Crystal record: BiSbSe4 (C2/m)

BiSbSe4 was modelled from BiTaS4 (C2/m) by replacing S by Se, then replacing Ta by Sb.

The geometry is from rev-vdW-DF2 (VASP, 500 eV cutoff) under symmetry constraints. Values from r2SCAN+D3(BJ) (VASP) follow a separate relaxation.

Computing times, on virtual CPUs of a shared Intel Xeon server
Method | k-points | One run
rev-vdW-DF2 (VASP) | 10×6×10 | 2.6 min on 6 CPUs
r2SCAN+D3(BJ) (VASP) | 10×6×10 | 96 s on 8 CPUs
HSE12s (VASP) | 5×3×5 | 15 min on 16 CPUs
HSE06+D3(BJ) (VASP) | 5×3×5 | 12 min on 16 CPUs
RPA@r2SCAN (VASP) | n/a | 3.2 h on 16 CPUs
One run is the wall time to compute the 6-atom cell from scratch, at fixed geometry with those k-points, plus any analysis of its bands, orbitals and charges, which differs between methods. The RPA's time for a cell covers about twenty starts of its program, on the primitive cell and several k-meshes, which count as one run.

A machine-learned potential finds that this structure, once disturbed, distorts and gains at least 6 meV per atom. The density of states is a broadened average over interpolated bands, and can be 20% or more from the value at the Fermi level itself.

{"space_group": "C2/m (No. 12)", "abc_angstrom": [12.43, 4.079, 7.131], "angles": [90, 116.85, 90], "sites": [["Se", "4i", 0.1518, 0, 0.7831], ["Se", "4i", 0.6516, 0, 0.3075], ["Sb", "2d", 0, 0.5, 0.5], ["Bi", "2a", 0, 0, 0]]}

Method | Formation energy (eV/atom) | Volume per atom (Å³) | Density of states at E_F (states/eV per atom)
rev-vdW-DF2 | −0.182 | 26.88 | 0.43
r2SCAN+D3(BJ) | −0.203 | 27.19 | 0.26

It has no band gap in rev-vdW-DF2, and the states at the Fermi level are mainly Se p.

The RPA's numerical error is about 5 meV per atom in a crystal with a clear gap and 15 in one without, or at times three times that, so it doesn't resolve smaller differences. In RPA@r2SCAN (VASP), at the rev-vdW-DF2 geometry and so with some strain energy, this crystal's formation energy from the elements is −0.138 eV/atom.